Crystal record: Mg3Rh3Ge (R-3m)

The starting structure is a calculated one from the Alexandria database (agm005903936).

Method
Our DFT code relaxed the cell in r2SCAN, with our DFT code's soft PAW datasets, plane waves to 500 eV, Gaussian smearing of 0.1 eV. A copy was also relaxed with the hybrid HSE06 (our DFT code), PBEsol (our DFT code) and the machine-learned potential PET-MAD-S 1.6.

Computing times, on virtual CPUs of a shared AMD EPYC server
Method | k-points | One run
r2SCAN (our DFT code) | 8×8×8 | 49 s on 1 CPU
r2SCAN (GPAW) | 8×8×8 | not given
PBEsol (our DFT code) | 8×8×8 | 26 s on 1 CPU
mBEEF (VASP) | 8×8×8 | not given
LAK (VASP) | 8×8×8 | not given
HSE06 (our DFT code) | 7×7×7 | 48 s on 6 CPUs
PET-MAD-S 1.6 | n/a | under 1 s on 1 CPU
One run is the wall time to compute the 7-atom cell from scratch, at fixed geometry with those k-points, plus any analysis of its bands, orbitals and charges, which differs between methods.

HSE06 tends to make a metal's bands too wide and its moments too large, so a GGA is often nearer to measurement. The density of states is a broadened average over interpolated bands, and can be 20% or more from the value at the Fermi level itself.

Structure
The crystal is trigonal (R-3m). Its primitive cell in extended XYZ format, in Å:
7
Lattice="4.2283 2.4412 1.8034 -4.2283 2.4412 1.8034 0 -4.8824 1.8034" pbc="T T T"
Mg 0 -2.441 0.902
Mg 2.114 1.221 0.902
Mg -2.114 1.221 0.902
Ge 0 0 2.705
Rh 0 2.441 1.803
Rh -2.114 -1.221 1.803
Rh 2.114 -1.221 1.803

Properties
Property | r2SCAN | HSE06 | PBEsol | PET-MAD-S 1.6
Formation energy (eV/atom) | −0.566 | −0.729 | −0.509 | −0.558
Volume per atom (Å³) | 15.96 | 15.86 | 15.83 | 15.93
Bulk modulus (GPa) | n/a | n/a | 125 | 115
Density of states at E_F (states/eV per atom) | 0.17 | 0.14 | 0.18 | n/a
Shear modulus (GPa) | n/a | n/a | 69 | 63
Debye temperature from elasticity (K) | n/a | n/a | 420 | 402
Highest phonon at Γ (cm⁻¹) | n/a | 384 | 387 | 374

It has no band gap in r2SCAN. It has none in HSE06 either.

Stability
At 0 K, PBEsol finds it unstable, with imaginary vibration at the zone centre (down to 32i cm⁻¹).